Relaxed structures: Pt2NiCu3

Biaxial strain was applied to Pt2NiCu3 in the (0001) plane. Positive strain is tensile. Indices refer to the conventional cell of the ordered crystal (P-3m1). The atoms and the rest of the lattice relaxed, so that the only stress is the imposed one.

Pt2NiCu3 (P-3m1), spin-polarized, relaxed in PBE (VASP):
{"group": "P-3m1", "cell": {"a": 2.691, "c": 12.727}, "sites": [["Cu", "1a", 0, 0, 0], ["Cu", "2d", "1/3", "2/3", 0.1584], ["Ni", "1b", 0, 0, 0.5], ["Pt", "2d", "1/3", "2/3", 0.6686]]}

Pt2NiCu3 (P-3m1), -2% biaxial strain in the (0001) plane, spin-polarized, relaxed in PBE (VASP):
{"group": "P-3m1", "cell": {"a": 2.638, "c": 12.943}, "sites": [["Cu", "1a", 0, 0, 0], ["Cu", "2d", "1/3", "2/3", 0.1581], ["Ni", "1b", 0, 0, 0.5], ["Pt", "2d", "1/3", "2/3", 0.6689]]}

Pt2NiCu3 (P-3m1), -1% biaxial strain in the (0001) plane, spin-polarized, relaxed in PBE (VASP):
{"group": "P-3m1", "cell": {"a": 2.664, "c": 12.835}, "sites": [["Cu", "1a", 0, 0, 0], ["Cu", "2d", "1/3", "2/3", 0.1583], ["Ni", "1b", 0, 0, 0.5], ["Pt", "2d", "1/3", "2/3", 0.6688]]}

Pt2NiCu3 (P-3m1), +1% biaxial strain in the (0001) plane, spin-polarized, relaxed in PBE (VASP):
{"group": "P-3m1", "cell": {"a": 2.718, "c": 12.619}, "sites": [["Cu", "1a", 0, 0, 0], ["Cu", "2d", "1/3", "2/3", 0.1586], ["Ni", "1b", 0, 0, 0.5], ["Pt", "2d", "1/3", "2/3", 0.6684]]}

Pt2NiCu3 (P-3m1), +2% biaxial strain in the (0001) plane, spin-polarized, relaxed in PBE (VASP):
{"group": "P-3m1", "cell": {"a": 2.745, "c": 12.51}, "sites": [["Cu", "1a", 0, 0, 0], ["Cu", "2d", "1/3", "2/3", 0.1587], ["Ni", "1b", 0, 0, 0.5], ["Pt", "2d", "1/3", "2/3", 0.6682]]}

Pt2NiCu3 (P-3m1), +2% biaxial strain in the (0001) plane, other dimensions held, spin-polarized, relaxed in PBE (VASP):
{"group": "P-3m1", "cell": {"a": 2.745, "c": 12.727}, "sites": [["Cu", "1a", 0, 0, 0], ["Cu", "2d", "1/3", "2/3", 0.1594], ["Ni", "1b", 0, 0, 0.5], ["Pt", "2d", "1/3", "2/3", 0.6677]]}
